Relaxed structures: In2SeS

Biaxial strain was applied to a sheet of In2SeS in its plane. Positive strain is tensile. Only the atoms relaxed in the strained cells.

A sheet of In2SeS, -1.2% biaxial strain in its plane, relaxed in PBEsol (VASP):
4
Lattice="1.9362 3.3536 0 -3.8725 0 0 0 0 18.2636" pbc="T T F"
Se -1.936 1.118 6.482
In 0 0 7.836
In 0 0 10.609
S -1.936 1.118 11.782

A sheet of In2SeS, +1.2% biaxial strain in its plane, relaxed in PBEsol (VASP):
4
Lattice="1.9833 3.4351 0 -3.9665 0 0 0 0 18.2636" pbc="T T F"
Se -1.983 1.145 6.532
In 0 0 7.834
In 0 0 10.612
S -1.983 1.145 11.73

A sheet of In2SeS, +2.4% biaxial strain in its plane, relaxed in PBEsol (VASP):
4
Lattice="2.0068 3.4758 0 -4.0136 0 0 0 0 18.2636" pbc="T T F"
Se -2.007 1.159 6.558
In 0 0 7.833
In 0 0 10.614
S -2.007 1.159 11.704
